Relaxed structures: SrAuAs

In SrAuAs, one As atom in 8 was replaced by S, Ge or Se. All runs used one cell of 24 atoms, in which the atoms and the lattice relaxed.

SrAuAs (P63/mmc), relaxed in r2SCAN+rVV10 (our DFT code):
{"group": "P6_3/mmc", "cell": {"a": 4.472, "c": 8.431}, "sites": [["As", "2c", "1/3", "2/3", 0.25], ["Au", "2d", "1/3", "2/3", 0.75], ["Sr", "2a", 0, 0, 0]]}

SrAuAs (P63/mmc), relaxed in MS-PBEl (VASP):
{"group": "P6_3/mmc", "cell": {"a": 4.479, "c": 8.698}, "sites": [["As", "2c", "1/3", "2/3", 0.25], ["Au", "2d", "1/3", "2/3", 0.75], ["Sr", "2a", 0, 0, 0]]}

S substituting for As in SrAuAs (P63/mmc), 1 in 8, relaxed in r2SCAN (our DFT code):
{"group": "P-6m2", "cell": {"a": 9.033, "c": 8.41}, "sites": [["As", "1a", 0, 0, 0], ["As", "3j", 0.0008, 0.5004, 0], ["As", "3k", 0.3268, 0.1634, 0.5], ["Au", "1b", 0, 0, 0.5], ["Au", "1c", "1/3", "2/3", 0], ["Au", "3j", 0.331, 0.1655, 0], ["Au", "3k", 0.5109, 0.0217, 0.5], ["S", "1d", "1/3", "2/3", 0.5], ["Sr", "2i", "2/3", "1/3", 0.2439], ["Sr", "6n", 0.1682, 0.3364, 0.2509]]}

S substituting for As in SrAuAs (P63/mmc), 1 in 8, relaxed in PBEsol (our DFT code):
{"group": "P-6m2", "cell": {"a": 8.931, "c": 8.314}, "sites": [["As", "1a", 0, 0, 0], ["As", "3j", 0.0008, 0.5004, 0], ["As", "3k", 0.3288, 0.1644, 0.5], ["Au", "1b", 0, 0, 0.5], ["Au", "1c", "1/3", "2/3", 0], ["Au", "3j", 0.3319, 0.1659, 0], ["Au", "3k", 0.5063, 0.0127, 0.5], ["S", "1d", "1/3", "2/3", 0.5], ["Sr", "2i", "2/3", "1/3", 0.246], ["Sr", "6n", 0.1675, 0.335, 0.2499]]}

S substituting for As in SrAuAs (P63/mmc), 1 in 8, relaxed in r2SCAN+rVV10 (our DFT code):
{"group": "P-6m2", "cell": {"a": 8.997, "c": 8.309}, "sites": [["As", "1f", "2/3", "1/3", 0.5], ["As", "3j", 0.503, 0.0061, 0], ["As", "3k", 0.1663, 0.3327, 0.5], ["Au", "1b", 0, 0, 0.5], ["Au", "1e", "2/3", "1/3", 0], ["Au", "3j", 0.1764, 0.3527, 0], ["Au", "3k", 0.5011, 0.0022, 0.5], ["S", "1a", 0, 0, 0], ["Sr", "2h", "1/3", "2/3", 0.2553], ["Sr", "6n", 0.3304, 0.1652, 0.2491]]}

S substituting for As in SrAuAs (P63/mmc), 1 in 8, relaxed in MS-PBEl (VASP):
{"group": "P-6m2", "cell": {"a": 9.003, "c": 8.612}, "sites": [["As", "1d", "1/3", "2/3", 0.5], ["As", "3j", 0.17, 0.34, 0], ["As", "3k", 0.3346, 0.1673, 0.5], ["Au", "1c", "1/3", "2/3", 0], ["Au", "1f", "2/3", "1/3", 0.5], ["Au", "3j", 0.31, 0.155, 0], ["Au", "3k", 0.1678, 0.3355, 0.5], ["S", "1e", "2/3", "1/3", 0], ["Sr", "2g", 0, 0, 0.2576], ["Sr", "6n", 0.5014, 0.0029, 0.2494]]}

Ge substituting for As in SrAuAs (P63/mmc), 1 in 8, spin-polarized, relaxed in r2SCAN (our DFT code):
{"group": "P-6m2", "cell": {"a": 8.932, "c": 8.646}, "sites": [["As", "1d", "1/3", "2/3", 0.5], ["As", "3j", 0.1657, 0.3315, 0], ["As", "3k", 0.3323, 0.1661, 0.5], ["Au", "1c", "1/3", "2/3", 0], ["Au", "1f", "2/3", "1/3", 0.5], ["Au", "3j", 0.3416, 0.1708, 0], ["Au", "3k", 0.1665, 0.333, 0.5], ["Ge", "1e", "2/3", "1/3", 0], ["Sr", "2g", 0, 0, 0.2479], ["Sr", "6n", 0.5004, 0.0008, 0.2501]]}

Ge substituting for As in SrAuAs (P63/mmc), 1 in 8, spin-polarized, relaxed in PBEsol (our DFT code):
{"group": "P-6m2", "cell": {"a": 8.86, "c": 8.536}, "sites": [["As", "1a", 0, 0, 0], ["As", "3j", 0.5005, 0.001, 0], ["As", "3k", 0.335, 0.1675, 0.5], ["Au", "1b", 0, 0, 0.5], ["Au", "1c", "1/3", "2/3", 0], ["Au", "3j", 0.3337, 0.1668, 0], ["Au", "3k", 0.0067, 0.5034, 0.5], ["Ge", "1d", "1/3", "2/3", 0.5], ["Sr", "2i", "2/3", "1/3", 0.2521], ["Sr", "6n", 0.167, 0.3341, 0.25]]}

Ge substituting for As in SrAuAs (P63/mmc), 1 in 8, spin-polarized, relaxed in r2SCAN+rVV10 (our DFT code):
{"group": "P-6m2", "cell": {"a": 8.899, "c": 8.55}, "sites": [["As", "1f", "2/3", "1/3", 0.5], ["As", "3j", 0.0019, 0.5009, 0], ["As", "3k", 0.1672, 0.3344, 0.5], ["Au", "1b", 0, 0, 0.5], ["Au", "1e", "2/3", "1/3", 0], ["Au", "3j", 0.1627, 0.3253, 0], ["Au", "3k", 0.0004, 0.5002, 0.5], ["Ge", "1a", 0, 0, 0], ["Sr", "2h", "1/3", "2/3", 0.2475], ["Sr", "6n", 0.3327, 0.1663, 0.2497]]}

Ge substituting for As in SrAuAs (P63/mmc), 1 in 8, spin-polarized, relaxed in MS-PBEl (VASP):
{"group": "P-6m2", "cell": {"a": 8.924, "c": 8.823}, "sites": [["As", "1f", "2/3", "1/3", 0.5], ["As", "3j", 0.0014, 0.5007, 0], ["As", "3k", 0.1671, 0.3343, 0.5], ["Au", "1b", 0, 0, 0.5], ["Au", "1e", "2/3", "1/3", 0], ["Au", "3j", 0.1634, 0.3268, 0], ["Au", "3k", 0.0004, 0.5002, 0.5], ["Ge", "1a", 0, 0, 0], ["Sr", "2h", "1/3", "2/3", 0.2481], ["Sr", "6n", 0.3328, 0.1664, 0.2504]]}

Se substituting for As in SrAuAs (P63/mmc), 1 in 8, relaxed in r2SCAN (our DFT code):
{"group": "P-6m2", "cell": {"a": 9.059, "c": 8.43}, "sites": [["As", "1f", "2/3", "1/3", 0.5], ["As", "3j", 0.5033, 0.0065, 0], ["As", "3k", 0.1662, 0.3324, 0.5], ["Au", "1b", 0, 0, 0.5], ["Au", "1e", "2/3", "1/3", 0], ["Au", "3j", 0.1798, 0.3596, 0], ["Au", "3k", 0.5008, 0.0015, 0.5], ["Se", "1a", 0, 0, 0], ["Sr", "2h", "1/3", "2/3", 0.2572], ["Sr", "6n", 0.3336, 0.1668, 0.2512]]}

Se substituting for As in SrAuAs (P63/mmc), 1 in 8, relaxed in PBEsol (our DFT code):
{"group": "P-6m2", "cell": {"a": 8.963, "c": 8.331}, "sites": [["As", "1f", "2/3", "1/3", 0.5], ["As", "3j", 0.5026, 0.0052, 0], ["As", "3k", 0.1661, 0.3323, 0.5], ["Au", "1b", 0, 0, 0.5], ["Au", "1e", "2/3", "1/3", 0], ["Au", "3j", 0.1765, 0.3529, 0], ["Au", "3k", 0.5005, 0.001, 0.5], ["Se", "1a", 0, 0, 0], ["Sr", "2h", "1/3", "2/3", 0.2556], ["Sr", "6n", 0.3343, 0.1672, 0.2518]]}

Se substituting for As in SrAuAs (P63/mmc), 1 in 8, relaxed in r2SCAN+rVV10 (our DFT code):
{"group": "P-6m2", "cell": {"a": 9.023, "c": 8.333}, "sites": [["As", "1d", "1/3", "2/3", 0.5], ["As", "3j", 0.1697, 0.3395, 0], ["As", "3k", 0.3342, 0.1671, 0.5], ["Au", "1c", "1/3", "2/3", 0], ["Au", "1f", "2/3", "1/3", 0.5], ["Au", "3j", 0.3092, 0.1546, 0], ["Au", "3k", 0.1674, 0.3347, 0.5], ["Se", "1e", "2/3", "1/3", 0], ["Sr", "2g", 0, 0, 0.2566], ["Sr", "6n", 0.0003, 0.5002, 0.2513]]}

Se substituting for As in SrAuAs (P63/mmc), 1 in 8, relaxed in MS-PBEl (VASP):
{"group": "P-6m2", "cell": {"a": 8.971, "c": 8.735}, "sites": [["As", "1f", "2/3", "1/3", 0.5], ["As", "3j", 0.5029, 0.0058, 0], ["As", "3k", 0.1661, 0.3321, 0.5], ["Au", "1b", 0, 0, 0.5], ["Au", "1e", "2/3", "1/3", 0], ["Au", "3j", 0.1776, 0.3551, 0], ["Au", "3k", 0.5003, 0.0006, 0.5], ["Se", "1a", 0, 0, 0], ["Sr", "2h", "1/3", "2/3", 0.2578], ["Sr", "6n", 0.3349, 0.1674, 0.2533]]}
